Tetragonal HfTiMnRu from first principles

This crystal was built from HfTiMnRh (P4mm) by replacing Rh by Ni, then replacing Ni by Ru.

We optimised the atoms and lattice with plane-wave r2SCAN in our DFT code, keeping the symmetry. For comparison we relaxed it with PBEsol (our DFT code) and the machine-learned potential PET-OMat-S.

Computing times, on virtual CPUs of a shared AMD EPYC server
Method | k-points | One run
r2SCAN (our DFT code) | 12×12×6 | 1.7 min on 1 CPU
PBEsol (our DFT code) | 12×12×6 | 78 s on 1 CPU
r2SCAN+SOC (VASP) | 12×12×6 | not given
r2SCAN+rVV10 (our DFT code) | 12×12×6 | 93 s on 2 CPUs
PET-OMat-S | n/a | under 1 s on 1 CPU
One run is the wall time to compute the 4-atom cell from scratch, at fixed geometry with those k-points, plus any analysis of its bands, orbitals and charges, which differs between methods.

r2SCAN tends to overstate a metal's moments. The formation energy's elemental references include antiferromagnetic fcc Mn. The density of states is a broadened average over interpolated bands, and can be 20% or more from the value at the Fermi level itself. Bulk HfTiMnRu was computed with parallel spins. At its relaxed geometry under PBEsol, one antiparallel start ends within 15 meV per magnetic atom, so the true order is left open. That test may not hold for r2SCAN, which finds much larger moments.

data_HfTiMnRu
_symmetry_space_group_name_H-M 'P4mm'
_symmetry_Int_Tables_number 99
_cell_length_a 3.115
_cell_length_b 3.115
_cell_length_c 6.261
_cell_angle_alpha 90
_cell_angle_beta 90
_cell_angle_gamma 90
loop_
_atom_site_label
_atom_site_fract_x
_atom_site_fract_y
_atom_site_fract_z
Ti1 0 0 0.4847
Mn1 0.5 0.5 0.2502
Ru1 0.5 0.5 0.7258
Hf1 0 0 0.992

Property | r2SCAN | PBEsol | PET-OMat-S
Formation energy (eV/atom) | −0.437 | −0.467 | −0.488
Spin moment per atom (μB) | 0.17 | 0.13 | n/a
Volume per atom (Å³) | 15.18 | 14.68 | 15.19
Bulk modulus (GPa) | n/a | 198 | 177
Density of states at E_F (states/eV per atom) | 0.55 | 0.64 | n/a
Shear modulus (GPa) | n/a | 87 | 73

It has no band gap in r2SCAN. OFR2 in the program VASP has no result, as it failed a test of convergence. The hybrid HSE03 in our DFT code has no result, as its electronic state failed the program's own checks.

At 0 K, r2SCAN finds no imaginary vibration at the zone centre.